BaPbZn2Sb2F2 (P21/m)

This crystal was derived from EuZnSbF (P4/nmm) by replacing Eu by Pb, then making a 2 + 2 superlattice of Pb and Ba (100) planes.

We optimised the atoms and lattice with plane-wave r2SCAN in VASP, keeping the symmetry. We then ran the hybrid HSE06 (VASP) on the result. For comparison we relaxed it with PBEsol (GPAW) and the machine-learned potential PET-MAD-S 1.6.

Computing times, on virtual CPUs of a shared Intel Xeon server
Method | k-points | One run
r2SCAN (VASP) | 7×3×3 | not given
r2SCAN (GPAW) | 7×3×3 | 73 min on 8 CPUs
PBEsol (GPAW) | 7×3×3 | 6.3 min on 8 CPUs
HSE06 (VASP) | 8×4×4 | not given
PET-MAD-S 1.6 | n/a | under 1 s on 1 CPU
One run is the wall time to compute the 16-atom cell from scratch, at fixed geometry with those k-points, plus any analysis of its bands, orbitals and charges, which differs between methods. HSE06 (VASP) takes its exact exchange from every second k-point along each axis.

Spin-orbit coupling is left out of the properties listed below, though the crystal holds Pb and Sb.

The crystal is monoclinic (P21/m). Its primitive cell in POSCAR format:
BaPbZn2Sb2F2
1.0
-4.3726 0 0
0 0.1981 -8.7197
0 -9.7931 0.2394
F Zn Sb Ba Pb
4 4 4 2 2
Direct
0 0.0101 0.4944
0 0.5017 0.503
0.5 0.7483 0.497
0.5 0.2399 0.5056
0 0.0168 0.0036
0 0.512 0.9966
0.5 0.738 0.0034
0.5 0.2332 0.9964
0 0.7678 0.8371
0 0.2473 0.8244
0.5 0.0027 0.1756
0.5 0.4822 0.1629
0 0.7452 0.3575
0.5 0.5048 0.6425
0 0.2222 0.3432
0.5 0.0278 0.6568

Ba has 4 F at 2.58 to 2.62 Å; Pb has 4 F at 2.42 to 2.83 Å.

Property | r2SCAN | HSE06 | PBEsol | PET-MAD-S 1.6
Band gap (eV) | 0.21 | 0.57 | 0.03 | n/a
Formation energy (eV/atom) | −1.485 | n/a | −1.298 | −1.496
Volume per atom (Å³) | 23.32 | n/a | 22.43 | 23.44
Bulk modulus (GPa) | n/a | n/a | n/a | 31

At 0 K, PET-MAD-S 1.6 finds a vibration that is very soft or unstable.